Relaxed structures: Na

In pure Na, every Na atom was replaced by Mg, K or Au. Each began in the structure of Na, and the atoms and the lattice relaxed within its symmetry.

Na (Im-3m), relaxed in PBE+D3(BJ) (GPAW):
{"group": "Im-3m", "cell": {"a": 4.086}, "sites": [["Na", "2a", 0, 0, 0]]}

Na (Im-3m), relaxed in AM05 (SIESTA):
{"group": "Im-3m", "cell": {"a": 4.186}, "sites": [["Na", "2a", 0, 0, 0]]}

Mg (Im-3m), unstable to distortion according to a learned potential, relaxed in PBE+D3(BJ) (GPAW):
{"group": "Im-3m", "cell": {"a": 3.508}, "sites": [["Mg", "2a", 0, 0, 0]]}

Mg (Im-3m), unstable to distortion according to a learned potential, relaxed in AM05 (SIESTA):
{"group": "Im-3m", "cell": {"a": 3.553}, "sites": [["Mg", "2a", 0, 0, 0]]}

K (Im-3m), relaxed in PBE+D3(BJ) (GPAW):
{"group": "Im-3m", "cell": {"a": 5.16}, "sites": [["K", "2a", 0, 0, 0]]}

Au (Im-3m), relaxed in PBE+D3(BJ) (GPAW):
{"group": "Im-3m", "cell": {"a": 3.273}, "sites": [["Au", "2a", 0, 0, 0]]}

Au (Im-3m), relaxed in AM05 (SIESTA):
{"group": "Im-3m", "cell": {"a": 3.25}, "sites": [["Au", "2a", 0, 0, 0]]}
